Relaxed structures: MgScAlO4

A uniaxial stress strained MgScAlO4 along [11-20]. Positive strain is tensile. Indices refer to the conventional cell of the ordered crystal (R3m). The atoms and the rest of the lattice relaxed, so that the only stress is the imposed one.

MgScAlO4 (R3m), -1.6% uniaxial strain along [11-20], relaxed in PBEsol (VASP):
{"group": "Cm", "cell": {"a": 5.647, "b": 3.19, "c": 8.529, "beta": 102.87}, "sites": [["Al", "2a", 0.2866, 0.5, 0.3601], ["Mg", "2a", 0.217, 0, 0.6525], ["O", "2a", 0.1179, 0, 0.362], ["O", "2a", 0.214, 0.5, 0.1367], ["O", "2a", 0.2959, 0, 0.8904], ["O", "2a", 0.3645, 0.5, 0.5854], ["Sc", "2a", 0.0044, 0, 0.0138]]}

MgScAlO4 (R3m), -0.8% uniaxial strain along [11-20], relaxed in PBEsol (VASP):
{"group": "Cm", "cell": {"a": 5.631, "b": 3.216, "c": 8.509, "beta": 102.81}, "sites": [["Al", "2a", 0.2866, 0.5, 0.3601], ["Mg", "2a", 0.2171, 0, 0.6522], ["O", "2a", 0.1193, 0, 0.3621], ["O", "2a", 0.213, 0.5, 0.1365], ["O", "2a", 0.2964, 0, 0.8906], ["O", "2a", 0.3633, 0.5, 0.5856], ["Sc", "2a", 0.0045, 0, 0.0137]]}

MgScAlO4 (R3m), +0.8% uniaxial strain along [11-20], relaxed in PBEsol (VASP):
{"group": "Cm", "cell": {"a": 5.598, "b": 3.268, "c": 8.466, "beta": 102.67}, "sites": [["Al", "2a", 0.2132, 0, 0.6399], ["Mg", "2a", 0.2826, 0.5, 0.3486], ["O", "2a", 0.1393, 0, 0.4138], ["O", "2a", 0.2026, 0.5, 0.109], ["O", "2a", 0.2888, 0, 0.8638], ["O", "2a", 0.3778, 0.5, 0.6376], ["Sc", "2a", 0.4954, 0.5, 0.9864]]}

MgScAlO4 (R3m), +1.6% uniaxial strain along [11-20], relaxed in PBEsol (VASP):
{"group": "Cm", "cell": {"a": 5.582, "b": 3.294, "c": 8.445, "beta": 102.59}, "sites": [["Al", "2a", 0.213, 0, 0.6399], ["Mg", "2a", 0.2825, 0.5, 0.349], ["O", "2a", 0.1407, 0, 0.4135], ["O", "2a", 0.2021, 0.5, 0.1088], ["O", "2a", 0.2898, 0, 0.864], ["O", "2a", 0.3763, 0.5, 0.6375], ["Sc", "2a", 0.4953, 0.5, 0.9864]]}

MgScAlO4 (R3m), +1.6% uniaxial strain along [11-20], other dimensions held, relaxed in PBEsol (VASP):
{"group": "Cm", "cell": {"a": 5.615, "b": 3.294, "c": 8.488, "beta": 102.74}, "sites": [["Al", "2a", 0.213, 0, 0.64], ["Mg", "2a", 0.2822, 0.5, 0.3489], ["O", "2a", 0.1397, 0, 0.414], ["O", "2a", 0.2028, 0.5, 0.1085], ["O", "2a", 0.2893, 0, 0.8639], ["O", "2a", 0.3771, 0.5, 0.6377], ["Sc", "2a", 0.4955, 0.5, 0.9861]]}
